Relaxed structures: Sr12Si3GeO4

A uniaxial stress strained Sr12Si3GeO4 along [001]. Positive strain is tensile. Indices refer to the conventional cell of the ordered crystal (Pm). The atoms and the rest of the lattice relaxed, so that the only stress is the imposed one.

Sr12Si3GeO4 (Pm), relaxed in PBEsol (Quantum ESPRESSO):
{"group": "Pm", "cell": {"a": 7.052, "b": 10.0, "c": 7.076, "beta": 90.01}, "sites": [["Ge", "1a", 0.9944, 0, 0.4756], ["O", "2c", 0.5, 0.2502, 0.4999], ["O", "2c", 0, 0.2501, 0.0001], ["Si", "1a", 0.5059, 0, 0.975], ["Si", "1b", 0.0057, 0.5, 0.5252], ["Si", "1b", 0.4944, 0.5, 0.025], ["Sr", "1a", 0.0601, 0, 0.0095], ["Sr", "1a", 0.4402, 0, 0.5092], ["Sr", "1b", 0.5603, 0.5, 0.491], ["Sr", "1b", 0.94, 0.5, 0.9902], ["Sr", "2c", 0.2196, 0.2819, 0.2799], ["Sr", "2c", 0.2806, 0.2812, 0.7801], ["Sr", "2c", 0.719, 0.2192, 0.2195], ["Sr", "2c", 0.7803, 0.2189, 0.7201]]}

Sr12Si3GeO4 (Pm), -3% uniaxial strain along [001], relaxed in r2SCAN (VASP):
{"group": "Pm", "cell": {"a": 6.941, "b": 10.152, "c": 7.195, "beta": 90.0}, "sites": [["Ge", "1b", 0.4839, 0.5, 0.9984], ["O", "2c", 0.0001, 0.2499, 0], ["O", "2c", 0.5, 0.2499, 0.5], ["Si", "1a", 0.0165, 0, 0.4983], ["Si", "1a", 0.5165, 0, 0.0016], ["Si", "1b", 0.9836, 0.5, 0.5018], ["Sr", "1a", 0.4952, 0, 0.5594], ["Sr", "1a", 0.9943, 0, 0.9407], ["Sr", "1b", 0.0057, 0.5, 0.0593], ["Sr", "1b", 0.505, 0.5, 0.4406], ["Sr", "2c", 0.2224, 0.2803, 0.7221], ["Sr", "2c", 0.2772, 0.2188, 0.2226], ["Sr", "2c", 0.7227, 0.2807, 0.7775], ["Sr", "2c", 0.7774, 0.2194, 0.2777]]}

Sr12Si3GeO4 (Pm), -3% uniaxial strain along [001], relaxed in PBEsol (Quantum ESPRESSO):
{"group": "Pm", "cell": {"a": 6.863, "b": 10.039, "c": 7.115, "beta": 90.01}, "sites": [["Ge", "1b", 0.4835, 0.5, 0.9983], ["O", "2c", 0.0001, 0.2499, 0], ["O", "2c", 0.5, 0.2498, 0.5], ["Si", "1a", 0.017, 0, 0.4982], ["Si", "1a", 0.5171, 0, 0.0018], ["Si", "1b", 0.9831, 0.5, 0.502], ["Sr", "1a", 0.4953, 0, 0.56], ["Sr", "1a", 0.9944, 0, 0.9402], ["Sr", "1b", 0.0056, 0.5, 0.0598], ["Sr", "1b", 0.5048, 0.5, 0.4405], ["Sr", "2c", 0.2224, 0.2804, 0.722], ["Sr", "2c", 0.277, 0.2184, 0.2227], ["Sr", "2c", 0.7229, 0.2808, 0.7773], ["Sr", "2c", 0.7772, 0.2191, 0.2775]]}

Sr12Si3GeO4 (Pm), -1.5% uniaxial strain along [001], relaxed in r2SCAN (VASP):
{"group": "Pm", "cell": {"a": 7.049, "b": 10.131, "c": 7.164, "beta": 90.0}, "sites": [["Ge", "1b", 0.4806, 0.5, 0.9968], ["O", "2c", 0.0001, 0.2499, 0], ["O", "2c", 0.5, 0.2499, 0.5], ["Si", "1a", 0.0199, 0, 0.4967], ["Si", "1a", 0.5199, 0, 0.0033], ["Si", "1b", 0.9802, 0.5, 0.5035], ["Sr", "1a", 0.4933, 0, 0.5594], ["Sr", "1a", 0.9924, 0, 0.9407], ["Sr", "1b", 0.0075, 0.5, 0.0592], ["Sr", "1b", 0.5069, 0.5, 0.4407], ["Sr", "2c", 0.2212, 0.2803, 0.7208], ["Sr", "2c", 0.2784, 0.2188, 0.2213], ["Sr", "2c", 0.7215, 0.2807, 0.7788], ["Sr", "2c", 0.7786, 0.2194, 0.2789]]}

Sr12Si3GeO4 (Pm), -1.5% uniaxial strain along [001], relaxed in PBEsol (Quantum ESPRESSO):
{"group": "Pm", "cell": {"a": 6.969, "b": 10.019, "c": 7.083, "beta": 90.01}, "sites": [["Ge", "1b", 0.4801, 0.5, 0.9964], ["O", "2c", 0.0001, 0.2499, 0], ["O", "2c", 0.4999, 0.2498, 0.5], ["Si", "1a", 0.0205, 0, 0.4964], ["Si", "1a", 0.5206, 0, 0.0036], ["Si", "1b", 0.9796, 0.5, 0.5039], ["Sr", "1a", 0.4933, 0, 0.56], ["Sr", "1a", 0.9925, 0, 0.9402], ["Sr", "1b", 0.0074, 0.5, 0.0599], ["Sr", "1b", 0.5068, 0.5, 0.4404], ["Sr", "2c", 0.2214, 0.2805, 0.7209], ["Sr", "2c", 0.278, 0.2183, 0.2216], ["Sr", "2c", 0.722, 0.2809, 0.7784], ["Sr", "2c", 0.7782, 0.219, 0.2787]]}

Sr12Si3GeO4 (Pm), +1.5% uniaxial strain along [001], relaxed in r2SCAN (VASP):
{"group": "Pm", "cell": {"a": 7.103, "b": 10.093, "c": 7.263, "beta": 90.0}, "sites": [["Ge", "1a", 0.9924, 0, 0.4701], ["O", "2c", 0, 0.2501, 0.0001], ["O", "2c", 0.5, 0.2501, 0.5], ["Si", "1a", 0.5075, 0, 0.97], ["Si", "1b", 0.0075, 0.5, 0.5302], ["Si", "1b", 0.4926, 0.5, 0.03], ["Sr", "1a", 0.0602, 0, 0.012], ["Sr", "1a", 0.4397, 0, 0.5118], ["Sr", "1b", 0.5603, 0.5, 0.4884], ["Sr", "1b", 0.9399, 0.5, 0.9877], ["Sr", "2c", 0.2169, 0.282, 0.283], ["Sr", "2c", 0.2833, 0.2815, 0.7832], ["Sr", "2c", 0.7165, 0.2188, 0.2166], ["Sr", "2c", 0.7832, 0.2185, 0.7169]]}

Sr12Si3GeO4 (Pm), +1.5% uniaxial strain along [001], relaxed in PBEsol (Quantum ESPRESSO):
{"group": "Pm", "cell": {"a": 7.02, "b": 9.982, "c": 7.182, "beta": 90.01}, "sites": [["Ge", "1a", 0.9922, 0, 0.4702], ["O", "2c", 0.5, 0.2502, 0.4999], ["O", "2c", 0, 0.2501, 0.0001], ["Si", "1a", 0.5081, 0, 0.9695], ["Si", "1b", 0.008, 0.5, 0.5307], ["Si", "1b", 0.4921, 0.5, 0.0305], ["Sr", "1a", 0.0607, 0, 0.0117], ["Sr", "1a", 0.4397, 0, 0.5117], ["Sr", "1b", 0.5608, 0.5, 0.4884], ["Sr", "1b", 0.9394, 0.5, 0.9879], ["Sr", "2c", 0.2173, 0.2823, 0.2824], ["Sr", "2c", 0.2829, 0.2817, 0.7825], ["Sr", "2c", 0.7167, 0.2187, 0.217], ["Sr", "2c", 0.7826, 0.2185, 0.7177]]}

Sr12Si3GeO4 (Pm), +3% uniaxial strain along [001], relaxed in r2SCAN (VASP):
{"group": "Pm", "cell": {"a": 7.075, "b": 10.074, "c": 7.371, "beta": 90.0}, "sites": [["Ge", "1a", 0.9905, 0, 0.4643], ["O", "2c", 0.5, 0.2501, 0.5], ["O", "2c", 0, 0.2501, 0.0001], ["Si", "1a", 0.5098, 0, 0.964], ["Si", "1b", 0.0097, 0.5, 0.5362], ["Si", "1b", 0.4903, 0.5, 0.036], ["Sr", "1a", 0.0612, 0, 0.0144], ["Sr", "1a", 0.4388, 0, 0.5144], ["Sr", "1b", 0.5613, 0.5, 0.4858], ["Sr", "1b", 0.9389, 0.5, 0.9853], ["Sr", "2c", 0.2144, 0.2827, 0.2859], ["Sr", "2c", 0.2858, 0.2823, 0.7861], ["Sr", "2c", 0.7139, 0.218, 0.2137], ["Sr", "2c", 0.7857, 0.2177, 0.714]]}

Sr12Si3GeO4 (Pm), +3% uniaxial strain along [001], relaxed in PBEsol (Quantum ESPRESSO):
{"group": "Pm", "cell": {"a": 6.99, "b": 9.963, "c": 7.288, "beta": 90.01}, "sites": [["Ge", "1a", 0.9899, 0, 0.4643], ["O", "2c", 0.5, 0.2502, 0.4999], ["O", "2c", 0, 0.2501, 0.0002], ["Si", "1a", 0.5106, 0, 0.9634], ["Si", "1b", 0.0104, 0.5, 0.5369], ["Si", "1b", 0.4897, 0.5, 0.0365], ["Sr", "1a", 0.0616, 0, 0.014], ["Sr", "1a", 0.4388, 0, 0.5143], ["Sr", "1b", 0.5618, 0.5, 0.4859], ["Sr", "1b", 0.9385, 0.5, 0.9854], ["Sr", "2c", 0.2147, 0.283, 0.2853], ["Sr", "2c", 0.2853, 0.2825, 0.7854], ["Sr", "2c", 0.7142, 0.2179, 0.2141], ["Sr", "2c", 0.7851, 0.2178, 0.7148]]}

Sr12Si3GeO4 (Pm), +3% uniaxial strain along [001], other dimensions held, relaxed in r2SCAN (VASP):
{"group": "Pm", "cell": {"a": 7.133, "b": 10.113, "c": 7.371, "beta": 90.0}, "sites": [["Ge", "1a", 0.9914, 0, 0.4653], ["O", "2c", 0.5, 0.2501, 0.5], ["O", "2c", 0, 0.2501, 0.0001], ["Si", "1a", 0.5088, 0, 0.9649], ["Si", "1b", 0.0087, 0.5, 0.5352], ["Si", "1b", 0.4914, 0.5, 0.0351], ["Sr", "1a", 0.0618, 0, 0.0142], ["Sr", "1a", 0.4382, 0, 0.5142], ["Sr", "1b", 0.5619, 0.5, 0.486], ["Sr", "1b", 0.9383, 0.5, 0.9855], ["Sr", "2c", 0.2148, 0.2829, 0.2856], ["Sr", "2c", 0.2853, 0.2825, 0.7857], ["Sr", "2c", 0.7144, 0.2178, 0.214], ["Sr", "2c", 0.7852, 0.2176, 0.7144]]}

Sr12Si3GeO4 (Pm), +3% uniaxial strain along [001], other dimensions held, relaxed in PBEsol (Quantum ESPRESSO):
{"group": "Pm", "cell": {"a": 7.052, "b": 10.001, "c": 7.288, "beta": 90.01}, "sites": [["Ge", "1a", 0.9911, 0, 0.4653], ["O", "2c", 0.5, 0.2502, 0.4999], ["O", "2c", 0.9999, 0.2501, 0.0002], ["Si", "1a", 0.5094, 0, 0.9644], ["Si", "1b", 0.0092, 0.5, 0.5358], ["Si", "1b", 0.4909, 0.5, 0.0355], ["Sr", "1a", 0.062, 0, 0.0138], ["Sr", "1a", 0.4384, 0, 0.5141], ["Sr", "1b", 0.5622, 0.5, 0.4861], ["Sr", "1b", 0.938, 0.5, 0.9856], ["Sr", "2c", 0.2152, 0.2832, 0.285], ["Sr", "2c", 0.2849, 0.2826, 0.7851], ["Sr", "2c", 0.7146, 0.2178, 0.2144], ["Sr", "2c", 0.7847, 0.2177, 0.7151]]}
